Relaxed structures: CaGe2

The crystal structure of CaGe2 was changed from P63mc to R-3m, C2/m, AlB2 type or MoSi2 type. The composition was held, and the atoms and the lattice relaxed within each structure's symmetry.

CaGe2 (Cmmm), relaxed in PBEsol (GPAW):
{"group": "Cmmm", "cell": {"a": 4.739, "b": 6.896, "c": 4.208}, "sites": [["Ca", "2a", 0, 0, 0], ["Ge", "4j", 0, 0.321, 0.5]]}

CaGe2 (P6/mmm), unstable to distortion according to a learned potential, relaxed in PBEsol (GPAW):
{"group": "P6/mmm", "cell": {"a": 4.376, "c": 4.12}, "sites": [["Ca", "1a", 0, 0, 0], ["Ge", "2d", "1/3", "2/3", 0.5]]}
